Relaxed structures: HfS2

A uniaxial stress strained HfS2 along [1-100]. Positive strain is tensile. The atoms and the rest of the lattice relaxed, so that the only stress is the imposed one.

HfS2 (P-3m1), -2% uniaxial strain along [1-100], relaxed in PBE+D3(BJ) (VASP):
{"group": "C2/m", "cell": {"a": 6.108, "b": 3.613, "c": 5.772, "beta": 90.45}, "sites": [["Hf", "2a", 0, 0, 0], ["S", "4i", 0.1665, 0.5, 0.2542]]}

HfS2 (P-3m1), -1% uniaxial strain along [1-100], relaxed in PBE+D3(BJ) (VASP):
{"group": "C2/m", "cell": {"a": 6.17, "b": 3.605, "c": 5.764, "beta": 90.2}, "sites": [["Hf", "2a", 0, 0, 0], ["S", "4i", 0.1665, 0.5, 0.2534]]}

HfS2 (P-3m1), +1% uniaxial strain along [1-100], relaxed in PBE+D3(BJ) (VASP):
{"group": "C2/m", "cell": {"a": 6.294, "b": 3.592, "c": 5.746, "beta": 90.18}, "sites": [["Hf", "2a", 0, 0, 0], ["S", "4i", 0.1668, 0.5, 0.7481]]}

HfS2 (P-3m1), +2% uniaxial strain along [1-100], relaxed in PBE+D3(BJ) (VASP):
{"group": "C2/m", "cell": {"a": 6.357, "b": 3.586, "c": 5.736, "beta": 90.36}, "sites": [["Hf", "2a", 0, 0, 0], ["S", "4i", 0.1669, 0.5, 0.7489]]}

HfS2 (P-3m1), +2% uniaxial strain along [1-100], other dimensions held, relaxed in PBE+D3(BJ) (VASP):
{"group": "C2/m", "cell": {"a": 6.357, "b": 3.598, "c": 5.756, "beta": 90.0}, "sites": [["Hf", "2a", 0, 0, 0], ["S", "4i", 0.168, 0.5, 0.7501]]}
